BaSr3Ir4 (Pm)

BaSr3Ir4 was modelled from BaIr (R-3m) by relaxing it anew from a structure of space group Pnma, then replacing 75% of the Ba by Sr in an ordered pattern.

Method
r2SCAN: meta-GGA DFT (VASP), gave the structure
PBEsol: plane-wave DFT (VASP), relaxed for itself
PET-OMat-S: machine-learned potential, relaxed for itself
BEEF-vdW: plane-wave DFT (VASP), relaxed for itself

Computing times, on virtual CPUs of a shared Intel Xeon server
Method | k-points | One run
r2SCAN (VASP) | 4×9×7 | 3.7 min on 8 CPUs
PBEsol (VASP) | 4×9×7 | 2.4 min on 6 CPUs
BEEF-vdW (VASP) | 4×9×7 | 2.4 min on 8 CPUs
PET-OMat-S | n/a | under 1 s on 1 CPU
One run is the wall time to compute the 8-atom cell from scratch, at fixed geometry with those k-points, plus any analysis of its bands, orbitals and charges, which differs between methods.

BEEF-vdW is a GGA with nonlocal correlation for dispersion forces, fitted with surface chemistry in mind. The density of states is a broadened average over interpolated bands, and can be 20% or more from the value at the Fermi level itself.

Structure
The crystal is monoclinic (Pm). Its primitive cell in fractional coordinates:
a, b, c = 8.758, 4.562, 5.728 Å; α, β, γ = 90°, 90.69°, 90°
Ba 0.1755 0.25 0.0725
Sr 0.818 0.75 0.9233
Sr 0.3256 0.75 0.5736
Sr 0.6784 0.25 0.4232
Ir 0.0176 0.25 0.5656
Ir 0.9776 0.75 0.4483
Ir 0.4833 0.75 0.0556
Ir 0.524 0.25 0.9378

Properties
Formation energy (eV/atom): r2SCAN gives −0.333, PBEsol gives −0.161, PET-OMat-S gives −0.242, BEEF-vdW gives −0.279
Volume per atom (Å³): r2SCAN gives 28.60, PBEsol gives 27.69, PET-OMat-S gives 29.26, BEEF-vdW gives 29.42
Bulk modulus (GPa): PET-OMat-S gives 56
Density of states within 0.4 eV of E_F (states/eV per atom): r2SCAN gives 0.50, PBEsol gives 0.56, BEEF-vdW gives 0.61

It has no band gap in r2SCAN, and the states at the Fermi level are mainly Ir d and Ir p.

Stability
At 0 K, PET-OMat-S finds no imaginary vibration in a supercell of 64 atoms. Its r2SCAN energy of mixing from BaIr and SrIr in the Pnma structure is +4 meV/atom.